InGa2N2As (Cm)

This crystal was derived from InGa2P2As (Cm; itself made from GaP by substitution) by replacing P by N.

Method
The geometry is from r2SCAN (VASP, 520 eV cutoff) under symmetry constraints. Values from PBEsol (VASP) and the machine-learned potential PET-MAD-S 1.6 follow a separate relaxation.

Computing times, on virtual CPUs of a shared Intel Xeon server
Method | k-points | One run
r2SCAN (VASP) | 10×10×8 | 2.6 min on 8 CPUs
PBEsol (VASP) | 10×10×8 | 3.2 min on 2 CPUs
r2SCAN+D3(BJ) (VASP) | 10×10×8 | 12 min on 2 CPUs
HSE06+D3(BJ) (VASP) | 6×6×4 | 19 min on 16 CPUs
PET-MAD-S 1.6 | n/a | under 1 s on 1 CPU
One run is the wall time to compute the 6-atom cell from scratch, at fixed geometry with those k-points, plus any analysis of its bands, orbitals and charges, which differs between methods.

The density of states is a broadened average over interpolated bands, and can be 20% or more from the value at the Fermi level itself.

Structure
data_InGa2N2As
_symmetry_space_group_name_H-M 'Cm'
_symmetry_Int_Tables_number 8
_cell_length_a 11.614
_cell_length_b 3.566
_cell_length_c 5.086
_cell_angle_alpha 90
_cell_angle_beta 114.41
_cell_angle_gamma 90
loop_
_atom_site_label
_atom_site_fract_x
_atom_site_fract_y
_atom_site_fract_z
N1 0.5024 0 0.7711
N2 0.8362 0 0.0541
Ga1 0.9804 0 0.9484
Ga2 0.6664 0 0.7352
As1 0.1569 0 0.4192
In1 0.3578 0 0.3221

Stability
At 0 K, PET-MAD-S 1.6 finds no imaginary vibration in a supercell of 48 atoms.

Properties
Method | Formation energy (eV/atom) | Volume per atom (Å³) | Bulk modulus (GPa) | Density of states at E_F (states/eV per atom)
r2SCAN | −0.271 | 15.98 | n/a | 0.03
PBEsol | −0.191 | 15.87 | n/a | 0.05
PET-MAD-S 1.6 | −0.261 | 15.93 | 118 | n/a

It has no band gap in r2SCAN.